Sr2SiAl7 (P-4m2)

Sr2SiAl7 was modelled from Sr2GaAl7 (P-4m2) by replacing Ga by Si.

The geometry is from PBEsol (our DFT code, 420 eV cutoff) under symmetry constraints. Values from the machine-learned potential SevenNet-0 follow a separate relaxation.

Computing times, on virtual CPUs of a shared AMD EPYC server
Method | k-points | One run
PBEsol (our DFT code) | 7×7×3 | 16 s on 1 CPU
r2SCAN (our DFT code) | 7×7×3 | 28 s on 1 CPU
mBEEF (VASP) | 7×7×3 | not given
HSE06 (our DFT code) | 7×7×3 | 80 s on 2 CPUs
HSE12 (our DFT code) | 7×7×3 | 90 s on 2 CPUs
SevenNet-0 | n/a | under 1 s on 1 CPU
One run is the wall time to compute the 10-atom cell from scratch, at fixed geometry with those k-points, plus any analysis of its bands, orbitals and charges, which differs between methods.

PBEsol: This metal's shear constants change too much with the k-mesh or smearing to give. The resistivity is only the part that phonons cause in a perfect, ordered crystal, by the Boltzmann equation with harmonic phonons and no thermal expansion. In tests, half of 74 compounds measured 1.1 to 2 times r2SCAN's value, or 1.2 to 2.1 times PBEsol's, in part from their defects. A quarter measured more, carbides often several times as much, and a few about a third less than was computed. The mean over directions is the inverse of the mean conductivity, and is near a polycrystal's value.

Property | Method and value
Formation energy (eV/atom) | PBEsol gives −0.200, SevenNet-0 gives −0.232
Volume per atom (Å³) | PBEsol gives 21.49, SevenNet-0 gives 21.99
Resistivity from phonons at 300 K (mean over directions), in μΩ cm | PBEsol gives 32.4
Bulk modulus (GPa) | PBEsol gives 58

It has no band gap in PBEsol. It has none in HSE06 or HSE12 either.

At 0 K, PBEsol finds no imaginary vibration in a supercell of 720 atoms, though r2SCAN in our DFT code finds an imaginary vibration in a supercell of 180 atoms, which may only come from too few k-points.

data_Sr2SiAl7
_symmetry_space_group_name_H-M 'P-4m2'
_symmetry_Int_Tables_number 115
_cell_length_a 4.439
_cell_length_b 4.439
_cell_length_c 10.905
_cell_angle_alpha 90
_cell_angle_beta 90
_cell_angle_gamma 90
loop_
_atom_site_label
_atom_site_fract_x
_atom_site_fract_y
_atom_site_fract_z
Al1 0.5 0.5 0
Al2 0.5 0.5 0.5
Al3 0 0 0.5
Al4 0.5 0 0.3639
Al5 0.5 0 0.1259
Si1 0 0 0
Sr1 0 0.5 0.2441